Crystal record: Sc2I3 (C2/m)

The starting structure is a calculated one from the Alexandria database (agm002313671).

Our DFT code relaxed the cell in r2SCAN+D3(BJ), with our DFT code's soft PAW datasets, plane waves to 500 eV, Gaussian smearing of 0.02 eV. A copy was also relaxed with rVV10 (our DFT code) and the machine-learned potential PET-OMat-S+D3(BJ).

Computing times, on virtual CPUs of a shared AMD EPYC server
Method | k-points | One run
r2SCAN+D3(BJ) (our DFT code) | 7×7×3 | 2.3 min on 1 CPU
r2SCAN+D3(BJ) (VASP) | 7×7×3 | not given
rVV10 (our DFT code) | 7×7×3 | 83 s on 1 CPU
r2SCAN+rVV10 (VASP) | 7×7×3 | not given
TASK (VASP) | 7×7×3 | not given
HSE06+D3(BJ) (our DFT code) | 4×4×2 | 78 s on 2 CPUs
r2SCANh (our DFT code) | 4×4×2 | 76 s on 4 CPUs
PET-OMat-S+D3(BJ) | n/a | under 1 s on 1 CPU
One run is the wall time to compute the 10-atom cell from scratch, at fixed geometry with those k-points, plus any analysis of its bands, orbitals and charges, which differs between methods.

The formation energy's elemental references include the I2 molecule.

The crystal is monoclinic (C2/m). Its primitive cell in JSON:
{"lattice_angstrom": [[0.0, -3.8593, 0.0], [-9.1605, 1.9297, -0.0248], [3.7334, 0.0, -9.7279]], "species": ["Sc", "Sc", "Sc", "Sc", "I", "I", "I", "I", "I", "I"], "fractional": [[0.9269, 0.8538, 0.7643], [0.0731, 0.1462, 0.2357], [0.5745, 0.1489, 0.9687], [0.4255, 0.8511, 0.0313], [0.9208, 0.8416, 0.2493], [0.0792, 0.1584, 0.7507], [0.8012, 0.6025, 0.8655], [0.1988, 0.3975, 0.1345], [0.6391, 0.2782, 0.4491], [0.3609, 0.7218, 0.5509]]}

At 0 K, rVV10 finds no imaginary vibration at the zone centre.

Formation energy (eV/atom): r2SCAN+D3(BJ) gives −1.415, rVV10 gives −1.314, PET-OMat-S+D3(BJ) gives −1.283
Bulk modulus (GPa): rVV10 gives 20, PET-OMat-S+D3(BJ) gives 19
Shear modulus (GPa): rVV10 gives 11, PET-OMat-S+D3(BJ) gives 12